Relaxed structures: Sc4Ru3In

In Sc4Ru3In, every Sc atom was replaced by Ti or Y. Each began in the structure of Sc4Ru3In, and the atoms and the lattice relaxed within its symmetry.

Sc4Ru3In (P4/mmm), relaxed in LDA (VASP):
{"group": "P4/mmm", "cell": {"a": 4.5, "c": 6.594}, "sites": [["In", "1d", 0.5, 0.5, 0.5], ["Ru", "1a", 0, 0, 0], ["Ru", "1b", 0, 0, 0.5], ["Ru", "1c", 0.5, 0.5, 0], ["Sc", "4i", 0, 0.5, 0.2304]]}

Ti4Ru3In (P4/mmm), relaxed in PBEsol (our DFT code):
{"group": "P4/mmm", "cell": {"a": 4.363, "c": 6.35}, "sites": [["In", "1d", 0.5, 0.5, 0.5], ["Ru", "1a", 0, 0, 0], ["Ru", "1b", 0, 0, 0.5], ["Ru", "1c", 0.5, 0.5, 0], ["Ti", "4i", 0, 0.5, 0.2338]]}

Y4Ru3In (P4/mmm), relaxed in LDA (VASP):
{"group": "P4/mmm", "cell": {"a": 4.773, "c": 6.987}, "sites": [["In", "1d", 0.5, 0.5, 0.5], ["Ru", "1a", 0, 0, 0], ["Ru", "1b", 0, 0, 0.5], ["Ru", "1c", 0.5, 0.5, 0], ["Y", "4i", 0, 0.5, 0.2333]]}

Y4Ru3In (P4/mmm), held on the lattice of Sc4Ru3In, relaxed in r2SCAN (our DFT code):
{"group": "P4/mmm", "cell": {"a": 4.584, "c": 6.72}, "sites": [["In", "1d", 0.5, 0.5, 0.5], ["Ru", "1a", 0, 0, 0], ["Ru", "1b", 0, 0, 0.5], ["Ru", "1c", 0.5, 0.5, 0], ["Y", "4i", 0, 0.5, 0.2358]]}

Y4Ru3In (P4/mmm), held on the lattice of Sc4Ru3In, relaxed in PBEsol (our DFT code):
{"group": "P4/mmm", "cell": {"a": 4.541, "c": 6.661}, "sites": [["In", "1d", 0.5, 0.5, 0.5], ["Ru", "1a", 0, 0, 0], ["Ru", "1b", 0, 0, 0.5], ["Ru", "1c", 0.5, 0.5, 0], ["Y", "4i", 0, 0.5, 0.2362]]}
